Relaxed structures: WTaCuAl5

In WTaCuAl5, one Cu atom in 4 was replaced by Zn or Ag. All runs used one cell of 32 atoms, in which the atoms and the lattice relaxed.

Zn substituting for Cu in WTaCuAl5 (P4/mmm), 1 in 4, relaxed in PBE (VASP):
{"group": "I4/mmm", "cell": {"a": 7.613, "c": 16.9}, "sites": [["Al", "8f", 0.25, 0.25, 0.25], ["Al", "16n", 0, 0.249, 0.1221], ["Al", "16n", 0, 0.2523, 0.3765], ["Cu", "2a", 0, 0, 0], ["Cu", "4c", 0, 0.5, 0], ["Ta", "8h", 0.2494, 0.2494, 0.5], ["W", "4d", 0, 0.5, 0.25], ["W", "4e", 0, 0, 0.2498], ["Zn", "2b", 0, 0, 0.5]]}

Ag substituting for Cu in WTaCuAl5 (P4/mmm), 1 in 4, relaxed in PBE (VASP):
{"group": "I4/mmm", "cell": {"a": 7.638, "c": 16.957}, "sites": [["Ag", "2b", 0, 0, 0.5], ["Al", "8f", 0.25, 0.25, 0.25], ["Al", "16n", 0, 0.249, 0.1235], ["Al", "16n", 0, 0.253, 0.3769], ["Cu", "2a", 0, 0, 0], ["Cu", "4c", 0, 0.5, 0], ["Ta", "8h", 0.2436, 0.2436, 0], ["W", "4d", 0, 0.5, 0.25], ["W", "4e", 0, 0, 0.2511]]}
